Relaxed structures: BaPt2P3

In BaPt2P3, one Pt atom in 8 (site 2 of 3) was replaced by Ag or Au. All runs used one cell of 24 atoms, in which the atoms and the lattice relaxed.

BaPt2P3 (P21/c), relaxed in HSE06 (VASP):
{"group": "P2_1/c", "cell": {"a": 8.312, "b": 5.79, "c": 11.665, "beta": 106.54}, "sites": [["Ba", "4e", 0.2387, 0.0871, 0.3518], ["P", "4e", 0.069, 0.1211, 0.5693], ["P", "4e", 0.2755, 0.6161, 0.5841], ["P", "4e", 0.4541, 0.1502, 0.1753], ["Pt", "2a", 0, 0, 0], ["Pt", "2b", 0.5, 0, 0], ["Pt", "4e", 0.3387, 0.5152, 0.1611]]}

Ag substituting for Pt (site 2 of 3) in BaPt2P3 (P21/c), 1 in 8, relaxed in r2SCAN (VASP):
24
Lattice="0.0561 -5.8036 -0.0296 -8.4811 0.0812 0.0299 3.5123 -0.0898 -11.1436" pbc="T T T"
P -2.845 -5.149 -10.266
P -4.604 -2.217 -10.339
Ba 0.977 -3.402 -9.546
Pt -2.651 -3.017 -9.328
P -1.742 -0.903 -9.187
P -1.411 -3.828 -7.551
Pt -0.55 -0.124 -7.36
Ba -4.226 -0.276 -7.289
P -0.162 -2.254 -6.589
P 1.443 -5.137 -6.352
Ag -2.456 -2.906 -5.572
Pt 1.784 -2.947 -5.587
P -6.356 -0.676 -4.791
P -4.751 -3.559 -4.554
Ba -0.686 -5.536 -3.854
Pt -4.362 -5.688 -3.783
P -3.502 -1.984 -3.593
P -3.171 -4.91 -1.956
Pt -2.262 -2.796 -1.815
Ba -5.889 -2.411 -1.597
P -2.068 -0.664 -0.878
P -0.308 -3.595 -0.804
Pt -4.241 0.041 0.015
Pt 0 0 0

Ag substituting for Pt (site 2 of 3) in BaPt2P3 (P21/c), 1 in 8, relaxed in PBEsol (VASP):
24
Lattice="0.0653 -5.7777 -0.035 -8.4184 0.095 -0.0043 3.4418 -0.1066 -11.0227" pbc="T T T"
P -2.864 -5.13 -10.183
P -4.619 -2.207 -10.247
Ba 0.918 -3.394 -9.469
Pt -2.68 -3.016 -9.24
P -1.768 -0.92 -9.095
P -1.435 -3.834 -7.486
Pt -0.574 -0.137 -7.289
Ba -4.219 -0.269 -7.234
P -0.182 -2.255 -6.526
P 1.42 -5.118 -6.3
Ag -2.456 -2.895 -5.531
Pt 1.754 -2.942 -5.529
P -6.332 -0.671 -4.762
P -4.73 -3.534 -4.536
Pt -4.338 -5.653 -3.773
Ba -0.692 -5.52 -3.828
P -3.476 -1.956 -3.576
P -3.143 -4.869 -1.967
Pt -2.231 -2.773 -1.822
Ba -5.829 -2.396 -1.593
P -2.048 -0.659 -0.879
P -0.292 -3.582 -0.815
Pt -4.209 0.048 -0.002
Pt 0 0 0

Ag substituting for Pt (site 2 of 3) in BaPt2P3 (P21/c), 1 in 8, relaxed in HSE06 (VASP):
24
Lattice="0.0418 -5.7942 -0.0116 -8.4325 0.0606 0.0163 3.4745 -0.0468 -11.1407" pbc="T T T"
P -4.601 -2.188 -10.343
P -2.864 -5.118 -10.247
Ba 0.977 -3.386 -9.533
Pt -2.648 -2.982 -9.338
P -1.755 -0.866 -9.186
P -1.404 -3.786 -7.566
Pt -0.552 -0.095 -7.372
Ba -4.221 -0.25 -7.289
P -0.164 -2.222 -6.608
P 1.413 -5.103 -6.328
Ag -2.458 -2.89 -5.568
Pt 1.758 -2.921 -5.576
P -6.329 -0.677 -4.808
P -4.752 -3.559 -4.528
Pt -4.365 -5.686 -3.764
Ba -0.695 -5.531 -3.847
P -3.512 -1.994 -3.57
P -3.161 -4.914 -1.95
Pt -2.268 -2.798 -1.798
Ba -5.893 -2.395 -1.603
P -2.053 -0.663 -0.889
P -0.315 -3.592 -0.793
Pt -4.216 0.03 0.008
Pt 0 0 0

Au substituting for Pt (site 2 of 3) in BaPt2P3 (P21/c), 1 in 8, relaxed in r2SCAN (VASP):
24
Lattice="0.0222 -5.8048 -0.0032 -8.4209 0.0325 0.0139 3.4667 -0.0193 -11.1957" pbc="T T T"
P -4.604 -2.188 -10.403
P -2.886 -5.119 -10.282
Ba 0.929 -3.362 -9.575
Pt -2.663 -2.984 -9.372
P -1.737 -0.872 -9.241
P -1.453 -3.79 -7.572
Pt -0.563 -0.088 -7.4
Ba -4.194 -0.317 -7.319
P -0.208 -2.215 -6.596
P 1.389 -5.103 -6.353
Au -2.466 -2.896 -5.592
Pt 1.744 -2.912 -5.599
P -6.321 -0.689 -4.832
P -4.724 -3.577 -4.589
Ba -0.738 -5.475 -3.866
Pt -4.369 -5.704 -3.785
P -3.479 -2.001 -3.613
P -3.195 -4.92 -1.944
Pt -2.269 -2.808 -1.813
Ba -5.861 -2.43 -1.61
P -2.046 -0.673 -0.903
P -0.328 -3.603 -0.782
Pt -4.21 0.016 0.007
Pt 0 0 0

Au substituting for Pt (site 2 of 3) in BaPt2P3 (P21/c), 1 in 8, relaxed in PBEsol (VASP):
24
Lattice="0.0321 -5.7791 -0.0093 -8.3621 0.047 -0.0184 3.3997 -0.0373 -11.0802" pbc="T T T"
P -4.619 -2.18 -10.314
P -2.903 -5.103 -10.203
Ba 0.876 -3.359 -9.501
Pt -2.689 -2.984 -9.291
P -1.76 -0.891 -9.154
P -1.472 -3.798 -7.517
Ba -4.188 -0.317 -7.261
Pt -0.582 -0.102 -7.335
P -0.223 -2.217 -6.54
P 1.372 -5.085 -6.307
Au -2.465 -2.885 -5.554
Pt 1.716 -2.908 -5.545
P -6.302 -0.684 -4.801
P -4.707 -3.552 -4.568
Pt -4.348 -5.668 -3.773
Ba -0.742 -5.452 -3.847
P -3.458 -1.971 -3.591
P -3.17 -4.879 -1.954
Pt -2.241 -2.785 -1.817
Ba -5.806 -2.41 -1.607
P -2.027 -0.666 -0.905
P -0.311 -3.589 -0.794
Pt -4.181 0.024 -0.009
Pt 0 0 0

Au substituting for Pt (site 2 of 3) in BaPt2P3 (P21/c), 1 in 8, relaxed in HSE06 (VASP):
24
Lattice="0.0034 -5.7945 0.0199 -8.3889 0.0053 0.0034 3.4398 0.0363 -11.164" pbc="T T T"
P -4.605 -2.15 -10.379
P -2.912 -5.079 -10.234
Ba 0.938 -3.322 -9.522
Pt -2.666 -2.942 -9.351
P -1.752 -0.83 -9.217
P -1.449 -3.743 -7.56
Pt -0.562 -0.054 -7.392
Ba -4.183 -0.278 -7.291
P -0.213 -2.175 -6.587
P 1.362 -5.065 -6.313
Au -2.473 -2.876 -5.57
Pt 1.722 -2.879 -5.572
P -6.307 -0.688 -4.828
P -4.733 -3.577 -4.553
Ba -0.763 -5.474 -3.85
Pt -4.384 -5.699 -3.749
P -3.496 -2.009 -3.58
P -3.194 -4.923 -1.923
Pt -2.28 -2.811 -1.79
Ba -5.883 -2.431 -1.618
P -2.034 -0.674 -0.907
P -0.341 -3.603 -0.762
Pt -4.194 0.003 0.002
Pt 0 0 0
